Relaxed structures: NbMoS2Se2

Biaxial strain was applied to NbMoS2Se2 in the (0001) plane. Positive strain is tensile. Indices refer to the conventional cell of the ordered crystal (P-6m2). The atoms and the rest of the lattice relaxed, so that the only stress is the imposed one.

NbMoS2Se2 (P-6m2), -1.5% biaxial strain in the (0001) plane, relaxed in PBE+D3(BJ) (VASP):
{"group": "P-6m2", "cell": {"a": 3.243, "c": 12.28}, "sites": [["Mo", "1c", "1/3", "2/3", 0], ["Nb", "1b", 0, 0, 0.5], ["S", "2h", "1/3", "2/3", 0.3709], ["Se", "2g", 0, 0, 0.1374]]}

NbMoS2Se2 (P-6m2), +1.5% biaxial strain in the (0001) plane, relaxed in PBE+D3(BJ) (VASP):
{"group": "P-6m2", "cell": {"a": 3.342, "c": 12.141}, "sites": [["Mo", "1c", "1/3", "2/3", 0], ["Nb", "1b", 0, 0, 0.5], ["S", "2h", "1/3", "2/3", 0.3724], ["Se", "2g", 0, 0, 0.1359]]}

NbMoS2Se2 (P-6m2), +3% biaxial strain in the (0001) plane, relaxed in PBE+D3(BJ) (VASP):
{"group": "P-6m2", "cell": {"a": 3.391, "c": 12.079}, "sites": [["Mo", "1c", "1/3", "2/3", 0], ["Nb", "1b", 0, 0, 0.5], ["S", "2h", "1/3", "2/3", 0.3732], ["Se", "2g", 0, 0, 0.1352]]}

NbMoS2Se2 (P-6m2), +3% biaxial strain in the (0001) plane, other dimensions held, relaxed in PBE+D3(BJ) (VASP):
{"group": "P-6m2", "cell": {"a": 3.391, "c": 12.212}, "sites": [["Mo", "1c", "1/3", "2/3", 0], ["Nb", "1b", 0, 0, 0.5], ["S", "2h", "1/3", "2/3", 0.3743], ["Se", "2g", 0, 0, 0.1339]]}
